Relaxed structures: B4CO4

In B4CO4, every B atom was replaced by Al or Ga. Each began in the structure of B4CO4, and the atoms and the lattice relaxed within its symmetry.

B4CO4 (I-4), relaxed in LDA (VASP):
{"group": "I-4", "cell": {"a": 5.662, "c": 3.665}, "sites": [["B", "8g", 0.1037, 0.1957, 0.7488], ["C", "2a", 0, 0, 0], ["O", "8g", 0.1111, 0.7163, 0.5388]]}

B4CO4 (I-4), relaxed in SCAN (VASP):
{"group": "I-4", "cell": {"a": 5.693, "c": 3.686}, "sites": [["B", "8g", 0.1029, 0.1956, 0.7502], ["C", "2a", 0, 0, 0], ["O", "8g", 0.1114, 0.7166, 0.5394]]}

B4CO4 (I-4), relaxed in HISS (our DFT code):
{"group": "I-4", "cell": {"a": 5.665, "c": 3.666}, "sites": [["B", "8g", 0.1031, 0.1957, 0.7487], ["C", "2a", 0, 0, 0], ["O", "8g", 0.1117, 0.7175, 0.5404]]}

Al4CO4 (I-4), relaxed in PBEsol (our DFT code):
{"group": "I-4", "cell": {"a": 6.865, "c": 4.492}, "sites": [["Al", "8g", 0.1058, 0.1942, 0.7449], ["C", "2a", 0, 0, 0], ["O", "8g", 0.1129, 0.7233, 0.5465]]}

Al4CO4 (I-4), relaxed in r2SCAN (our DFT code):
{"group": "I-4", "cell": {"a": 6.848, "c": 4.48}, "sites": [["Al", "8g", 0.1054, 0.1944, 0.7455], ["C", "2a", 0, 0, 0], ["O", "8g", 0.1132, 0.7238, 0.5466]]}

Al4CO4 (I-4), relaxed in LDA (VASP):
{"group": "I-4", "cell": {"a": 6.814, "c": 4.471}, "sites": [["Al", "8g", 0.1062, 0.1942, 0.7451], ["C", "2a", 0, 0, 0], ["O", "8g", 0.1128, 0.7238, 0.5468]]}

Al4CO4 (I-4), relaxed in HISS (our DFT code):
{"group": "I-4", "cell": {"a": 6.824, "c": 4.465}, "sites": [["Al", "8g", 0.1053, 0.1941, 0.7457], ["C", "2a", 0, 0, 0], ["O", "8g", 0.1141, 0.7253, 0.5483]]}

Ga4CO4 (I-4), relaxed in PBEsol (our DFT code):
{"group": "I-4", "cell": {"a": 7.08, "c": 4.654}, "sites": [["C", "2a", 0, 0, 0], ["Ga", "8g", 0.1074, 0.1899, 0.7517], ["O", "8g", 0.1113, 0.7228, 0.5451]]}

Ga4CO4 (I-4), relaxed in LDA (VASP):
{"group": "I-4", "cell": {"a": 7.013, "c": 4.618}, "sites": [["C", "2a", 0, 0, 0], ["Ga", "8g", 0.1077, 0.1898, 0.752], ["O", "8g", 0.1109, 0.7229, 0.5451]]}

Ga4CO4 (I-4), relaxed in SCAN (VASP):
{"group": "I-4", "cell": {"a": 7.073, "c": 4.65}, "sites": [["C", "2a", 0, 0, 0], ["Ga", "8g", 0.1073, 0.1899, 0.7517], ["O", "8g", 0.1113, 0.7231, 0.5454]]}

Ga4CO4 (I-4), relaxed in HISS (our DFT code):
{"group": "I-4", "cell": {"a": 7.048, "c": 4.623}, "sites": [["C", "2a", 0, 0, 0], ["Ga", "8g", 0.1066, 0.1901, 0.752], ["O", "8g", 0.1133, 0.7259, 0.5481]]}
